Relaxed structures: Mo2S2SeTe

In a sheet of Mo2S2SeTe, one Se atom in 6 was replaced by P or Br. All runs used one cell of 36 atoms, in which the atoms and the in-plane lattice relaxed.

A sheet of Mo2S2SeTe, relaxed in HSE06:
36
Lattice="5.6225 9.8111 0 -11.245 0 0 0 0 16.7105" pbc="T T F"
Se -7.382 0 6.546
Se -1.76 0 6.546
Se -7.382 3.27 6.546
Se -1.76 3.27 6.546
Se -7.382 6.541 6.546
Se -1.76 6.541 6.546
S -10.202 1.635 6.781
S -4.579 1.635 6.781
S -4.579 4.906 6.781
S 1.043 4.906 6.781
S -4.579 8.176 6.781
S 1.043 8.176 6.781
Mo -9.246 0 8.243
Mo -3.623 0 8.243
Mo -6.47 1.635 8.241
Mo -0.847 1.635 8.241
Mo -9.246 3.27 8.243
Mo -3.623 3.27 8.243
Mo -6.47 4.906 8.241
Mo -0.847 4.906 8.241
Mo -3.623 6.541 8.243
Mo 1.999 6.541 8.243
Mo -6.47 8.176 8.241
Mo -0.847 8.176 8.241
S -7.39 0 9.725
S -1.767 0 9.725
S -7.39 3.27 9.725
S -1.767 3.27 9.725
S -7.39 6.541 9.725
S -1.767 6.541 9.725
Te -10.203 1.635 10.161
Te -4.58 1.635 10.161
Te -4.58 4.906 10.161
Te 1.042 4.906 10.161
Te -4.58 8.176 10.161
Te 1.042 8.176 10.161

P substituting for Se in a sheet of Mo2S2SeTe, 1 in 6, spin-polarized, relaxed in HSE06:
36
Lattice="5.6344 9.8108 0 -11.2688 0 0 0 0 16.7105" pbc="T T F"
Se -1.756 0 6.538
Se -7.407 3.252 6.534
Se -1.766 3.275 6.535
Se -7.4 6.536 6.535
Se -1.773 6.559 6.534
P -7.398 0 6.781
S -10.225 1.642 6.777
S -4.582 1.627 6.78
S -4.594 4.894 6.771
S 1.041 4.917 6.771
S -4.591 8.169 6.777
S 1.052 8.184 6.78
Mo -9.272 0 8.238
Mo -3.617 0 8.239
Mo -6.474 1.628 8.246
Mo -0.848 1.641 8.231
Mo -9.271 3.277 8.228
Mo -3.627 3.268 8.235
Mo -6.49 4.896 8.228
Mo -0.856 4.914 8.228
Mo -3.637 6.534 8.228
Mo 2.008 6.543 8.235
Mo -6.482 8.17 8.231
Mo -0.84 8.183 8.246
S -7.408 0 9.747
S -1.759 0 9.716
S -7.418 3.276 9.716
S -1.769 3.277 9.711
S -7.403 6.534 9.711
S -1.784 6.535 9.716
Te -4.597 4.899 10.146
Te 1.037 4.912 10.146
Te -10.227 1.647 10.156
Te -4.571 1.632 10.165
Te -4.593 8.164 10.156
Te 1.064 8.179 10.165

P substituting for Se in a sheet of Mo2S2SeTe, 1 in 6, spin-polarized, relaxed in PBEsol:
36
Lattice="5.6072 9.769 0 -11.2144 0 0 0 0 16.7105" pbc="T T F"
Se -1.747 0 6.526
Se -7.369 3.238 6.522
Se -1.757 3.261 6.524
Se -7.364 6.508 6.524
Se -1.762 6.531 6.522
P -7.364 0 6.745
S -10.175 1.633 6.768
S -4.561 1.621 6.768
S -4.573 4.871 6.759
S 1.034 4.898 6.759
S -4.568 8.136 6.768
S 1.046 8.148 6.768
Mo -9.223 0 8.231
Mo -3.601 0 8.235
Mo -6.443 1.618 8.246
Mo -0.844 1.633 8.235
Mo -9.226 3.265 8.222
Mo -3.61 3.254 8.232
Mo -6.458 4.877 8.232
Mo -0.851 4.892 8.232
Mo -3.619 6.504 8.222
Mo 1.997 6.515 8.232
Mo -6.451 8.136 8.235
Mo -0.836 8.151 8.246
S -1.754 0 9.73
S -7.382 3.259 9.727
S -1.761 3.261 9.724
S -7.369 6.508 9.724
S -1.775 6.51 9.727
S -7.372 0 9.759
Te -10.175 1.639 10.171
Te -4.551 1.626 10.181
Te -4.574 4.88 10.164
Te 1.033 4.889 10.164
Te -4.568 8.13 10.171
Te 1.056 8.143 10.181

P substituting for Se in a sheet of Mo2S2SeTe, 1 in 6, spin-polarized, relaxed in r2SCAN:
36
Lattice="5.6993 9.9215 0 -11.3986 0 0 0 0 16.7105" pbc="T T F"
Se -1.775 0 6.529
Se -7.492 3.288 6.527
Se -1.786 3.312 6.527
Se -7.485 6.61 6.527
Se -1.793 6.633 6.527
P -7.486 0 6.758
S -4.636 1.645 6.783
S -10.341 1.66 6.781
S -4.648 4.947 6.773
S 1.051 4.975 6.773
S -4.641 8.262 6.781
S 1.063 8.277 6.783
Mo -9.365 0 8.235
Mo -3.656 0 8.239
Mo -6.554 1.638 8.243
Mo -0.858 1.659 8.231
Mo -9.378 3.317 8.227
Mo -3.668 3.304 8.236
Mo -6.566 4.952 8.228
Mo -0.867 4.97 8.228
Mo -3.678 6.604 8.227
Mo 2.032 6.617 8.236
Mo -6.557 8.263 8.231
Mo -0.855 8.283 8.243
S -1.779 0 9.715
S -7.504 3.31 9.712
S -1.789 3.312 9.709
S -7.488 6.609 9.709
S -1.805 6.611 9.712
S -7.492 0 9.756
Te -4.626 1.649 10.173
Te -10.343 1.665 10.165
Te -4.651 4.954 10.158
Te 1.048 4.968 10.158
Te -4.644 8.256 10.165
Te 1.073 8.272 10.173

P substituting for Se in a sheet of Mo2S2SeTe, 1 in 6, spin-polarized, relaxed in HISS:
36
Lattice="5.6157 9.7715 0 -11.2315 0 0 0 0 16.7105" pbc="T T F"
Se -1.75 0 6.549
Se -7.382 3.239 6.544
Se -1.759 3.261 6.545
Se -7.375 6.51 6.545
Se -1.766 6.533 6.544
P -7.377 0 6.795
S -10.192 1.635 6.784
S -4.567 1.62 6.788
S -4.579 4.874 6.779
S 1.037 4.897 6.779
S -4.577 8.136 6.784
S 1.049 8.151 6.788
Mo -9.242 0 8.24
Mo -3.604 0 8.241
Mo -6.453 1.622 8.247
Mo -0.845 1.634 8.231
Mo -9.24 3.264 8.229
Mo -3.614 3.254 8.236
Mo -6.469 4.877 8.227
Mo -0.853 4.894 8.227
Mo -3.624 6.507 8.229
Mo 2.002 6.517 8.236
Mo -6.46 8.137 8.231
Mo -0.837 8.149 8.247
S -7.384 0 9.739
S -1.752 0 9.708
S -7.395 3.264 9.708
S -1.763 3.264 9.704
S -7.379 6.508 9.704
S -1.779 6.507 9.708
Te -10.194 1.642 10.145
Te -4.582 4.878 10.134
Te 1.033 4.894 10.134
Te -4.578 8.13 10.145
Te -4.553 1.626 10.153
Te 1.062 8.146 10.153

Br substituting for Se in a sheet of Mo2S2SeTe, 1 in 6, spin-polarized, relaxed in HSE06:
36
Lattice="5.6309 9.8622 0 -11.2617 0 0 0 0 16.7105" pbc="T T F"
Br -7.384 0 6.414
Se -7.409 3.345 6.526
Se -1.778 6.518 6.526
Se -1.758 0 6.551
Se -1.766 3.274 6.557
Se -7.396 6.589 6.557
S -10.224 1.653 6.792
S -4.579 1.661 6.809
S -4.588 4.934 6.796
S 1.043 4.928 6.796
S -4.593 8.209 6.792
S 1.051 8.202 6.809
Mo -9.269 0 8.225
Mo -3.61 0 8.25
Mo -0.849 1.639 8.249
Mo -6.499 1.749 8.239
Mo -9.254 3.29 8.248
Mo -6.49 4.95 8.246
Mo -0.859 4.913 8.246
Mo -3.623 6.572 8.248
Mo -0.868 8.113 8.239
Mo -6.48 8.223 8.249
Mo -3.625 3.296 8.255
Mo 2.006 6.567 8.255
S -7.358 0 9.648
S -1.766 0 9.736
S -7.4 3.324 9.749
S -1.77 3.277 9.737
S -1.769 6.538 9.749
S -7.401 6.586 9.737
Te -10.199 1.63 10.151
Te -4.594 1.644 10.159
Te -4.592 4.936 10.165
Te 1.039 4.926 10.165
Te -4.568 8.232 10.151
Te 1.037 8.218 10.159

Br substituting for Se in a sheet of Mo2S2SeTe, 1 in 6, spin-polarized, relaxed in PBEsol:
36
Lattice="5.5911 9.7792 0 -11.1822 0 0 0 0 16.7105" pbc="T T F"
Br -7.354 0 6.4
Se -1.756 0 6.542
Se -7.341 3.29 6.512
Se -1.749 3.261 6.539
Se -7.34 6.518 6.539
Se -1.75 6.489 6.512
S -10.155 1.64 6.772
S -4.553 1.649 6.782
S -4.545 4.9 6.781
S 1.046 4.879 6.781
S -4.564 8.14 6.772
S 1.038 8.13 6.782
Mo -9.211 0 8.223
Mo -3.62 0 8.237
Mo -0.844 1.633 8.249
Mo -6.444 1.684 8.242
Mo -9.17 3.25 8.243
Mo -3.596 3.268 8.248
Mo -6.437 4.888 8.249
Mo -0.846 4.892 8.249
Mo -3.579 6.53 8.243
Mo 1.995 6.512 8.248
Mo -6.435 8.146 8.249
Mo -0.853 8.095 8.242
S -7.336 0 9.689
S -1.768 0 9.736
S -7.337 3.267 9.764
S -1.754 3.261 9.75
S -7.345 6.518 9.75
S -1.746 6.512 9.764
Te -10.137 1.62 10.178
Te -4.571 1.638 10.181
Te -4.551 4.897 10.187
Te 1.04 4.883 10.187
Te 1.02 8.141 10.181
Te -4.546 8.159 10.178

Br substituting for Se in a sheet of Mo2S2SeTe, 1 in 6, spin-polarized, relaxed in r2SCAN:
36
Lattice="5.6918 9.9638 0 -11.3836 0 0 0 0 16.7105" pbc="T T F"
Br -7.479 0 6.372
Se -1.783 0 6.544
Se -1.785 3.309 6.549
Se -7.483 3.371 6.522
Se -1.791 6.593 6.522
Se -7.476 6.654 6.549
S -10.336 1.67 6.792
S -4.633 1.678 6.81
S -4.635 4.986 6.796
S 1.057 4.977 6.796
S -4.644 8.293 6.792
S 1.059 8.286 6.81
Mo -9.373 0 8.221
Mo -0.86 1.656 8.248
Mo -6.562 1.759 8.245
Mo -9.349 3.323 8.248
Mo -6.558 4.998 8.245
Mo -0.866 4.965 8.245
Mo -3.657 6.641 8.248
Mo -0.87 8.204 8.245
Mo -6.552 8.308 8.248
Mo -3.657 0 8.251
Mo -3.664 3.329 8.256
Mo 2.028 6.635 8.256
S -7.441 0 9.638
S -1.789 0 9.734
S -1.788 3.312 9.736
S -7.477 3.354 9.747
S -1.785 6.61 9.747
S -7.48 6.652 9.736
Te -10.312 1.647 10.162
Te -4.642 1.663 10.177
Te -4.64 4.989 10.177
Te 1.052 4.975 10.177
Te -4.62 8.317 10.162
Te 1.049 8.301 10.177

Br substituting for Se in a sheet of Mo2S2SeTe, 1 in 6, spin-polarized, relaxed in HISS:
36
Lattice="5.6248 9.8433 0 -11.2497 0 0 0 0 16.7105" pbc="T T F"
Br -7.361 0 6.441
Se -7.412 3.356 6.53
Se -1.787 6.487 6.53
Se -1.735 0 6.557
Se -1.764 3.259 6.569
Se -7.389 6.584 6.569
S -10.208 1.649 6.802
S -4.578 1.659 6.824
S -4.586 4.922 6.808
S 1.038 4.922 6.808
S -4.584 8.194 6.802
S 1.046 8.185 6.824
Mo -9.26 0 8.228
Mo -3.573 0 8.249
Mo -0.839 1.638 8.25
Mo -6.511 1.776 8.237
Mo -9.248 3.286 8.249
Mo -6.49 4.948 8.243
Mo -0.865 4.895 8.243
Mo -3.623 6.558 8.249
Mo -0.886 8.067 8.237
Mo -6.464 8.206 8.25
Mo -3.617 3.288 8.256
Mo 2.008 6.556 8.256
S -7.345 0 9.633
S -1.747 0 9.734
S -7.404 3.338 9.746
S -1.769 3.267 9.727
S -1.779 6.506 9.746
S -7.394 6.577 9.727
Te -10.183 1.628 10.14
Te -4.59 1.639 10.139
Te -4.591 4.923 10.148
Te 1.034 4.92 10.148
Te -4.558 8.215 10.14
Te 1.034 8.204 10.139
